Relaxed structures: YTi2Co2

In YTi2Co2, a fraction x of the Y atoms was replaced by Dy. Every composition used one cell of 10 atoms with 2 of these sites, and the atoms and the lattice relaxed.

YTi2Co2 (Fmmm), relaxed in PBEsol (our DFT code):
{"group": "Fmmm", "cell": {"a": 5.783, "b": 5.791, "c": 9.741}, "sites": [["Co", "8i", 0, 0, 0.3842], ["Ti", "8f", 0.25, 0.25, 0.25], ["Y", "4a", 0, 0, 0]]}

YTi2Co2 (Fmmm), relaxed in BEEF-vdW (VASP):
{"group": "Fmmm", "cell": {"a": 5.848, "b": 5.858, "c": 9.958}, "sites": [["Co", "8i", 0, 0, 0.3841], ["Ti", "8f", 0.25, 0.25, 0.25], ["Y", "4a", 0, 0, 0]]}

YTi2Co2 (started in Fmmm), relaxed in r2SCAN (our DFT code):
{"group": "I4/mmm", "cell": {"a": 4.137, "c": 9.777}, "sites": [["Co", "4e", 0, 0, 0.3857], ["Ti", "4d", 0, 0.5, 0.25], ["Y", "2a", 0, 0, 0]]}

DyYTi4Co4 (Cmmm), spin-polarized, relaxed in r2SCAN (our DFT code) (doubtful):
{"group": "Cmmm", "cell": {"a": 5.845, "b": 9.803, "c": 5.85}, "sites": [["Co", "4i", 0, 0.3856, 0], ["Co", "4j", 0, 0.1144, 0.5], ["Dy", "2a", 0, 0, 0], ["Ti", "8m", 0.25, 0.25, 0.2503], ["Y", "2c", 0, 0.5, 0.5]]}

DyTi2Co2 (Fmmm), spin-polarized, relaxed in PBEsol (our DFT code):
{"group": "Fmmm", "cell": {"a": 5.777, "b": 5.786, "c": 9.735}, "sites": [["Co", "8i", 0, 0, 0.3844], ["Dy", "4a", 0, 0, 0], ["Ti", "8f", 0.25, 0.25, 0.25]]}
